Y3MnNi5 (R-3)

The starting structure is that of Y3MnAu5 (R-3), with Au replaced by Ni.

Method
VASP relaxed the atoms and the lattice in PBE, with PBE PAW potentials (Mn_pv, Ni_pv, Y_sv), a 520 eV cutoff, Gaussian smearing of 0.1 eV and 4×4×4 k-points along the computed cell's own vectors. The spins are collinear and spin–orbit coupling is left out, so no moment has an orbital part. An atom's moment is the part within a sphere round it, so the atoms' moments needn't add up to the cell's. In a test, such moments on V to Ni lay typically 0.2 to 0.4 μB from measured ordered moments. In a test, a search of spin orders like the one below ended with antiparallel spins for three in four known antiferromagnets, and with parallel ones for seven in eight ferromagnets.

Computing times, on virtual CPUs of a shared server
Method | k-points | Work | Runs | Total CPU time
PBE (VASP) | 4×4×4 | 1 cell of 18 atoms, relaxed | 5 | 4.8 h
A total includes any relaxation, mostly from another method's geometry, and further runs for band edges, spin states, other properties or references, whose cells and meshes can differ.

The PBE formation energy is against the pure elements, each relaxed by the same method, and has no fitted corrections. In a test on known compounds, such values lay typically 0.05 eV per atom from measured enthalpies, and over 0.18 in one case of ten. It doesn't show whether the crystal is stable against other compounds.

Results
Property | Method and value
Net spin moment of the 18-atom cell | PBE gives 0.00 μB
Formation energy | PBE gives −0.293 eV/atom
Volume | PBE gives 16.82 Å³ per atom

In PBE the state given has antiparallel spins that cancel, and no gap or one of under 0.1 eV. Its spins started with sizes of 4 μB on Mn. The crystal was first relaxed from a start with parallel spins, and one other pattern of signs was then tried at that geometry. That lay 51 meV per atom of Mn below the first state, so it was relaxed in its turn and is the one given. The first had parallel spins, with a net moment of 7.69 μB for this cell. An order that wasn't tried may lie lower. The relaxation kept the symmetry of the atoms and their starting spins. Any distortions of under 0.02 Å were then averaged out.

Structure
The crystal is trigonal (R-3). Its 18-atom cell in fractional coordinates:
a, b, c = 7.274, 7.274, 7.274 Å; α, β, γ = 65.15°, 65.15°, 65.15°
Mn 0.6532 0.6532 0.6532
Mn 0.3468 0.3468 0.3468
Ni 0 0 0
Ni 0.5 0.5 0.5
Ni 0.7914 0.7914 0.7914
Ni 0.2086 0.2086 0.2086
Ni 0.9568 0.534 0.3342
Ni 0.3342 0.9568 0.534
Ni 0.534 0.3342 0.9568
Ni 0.0432 0.466 0.6658
Ni 0.6658 0.0432 0.466
Ni 0.466 0.6658 0.0432
Y 0.8813 0.1848 0.6362
Y 0.6362 0.8813 0.1848
Y 0.1848 0.6362 0.8813
Y 0.1187 0.8152 0.3638
Y 0.3638 0.1187 0.8152
Y 0.8152 0.3638 0.1187

Spin moments in μB, in the same order of atoms:
PBE: 3.33 −3.33 0.00 0.00 0.05 −0.05 0.03 0.03 0.03 −0.03 −0.03 −0.03 0.01 0.01 0.01 −0.01 −0.01 −0.01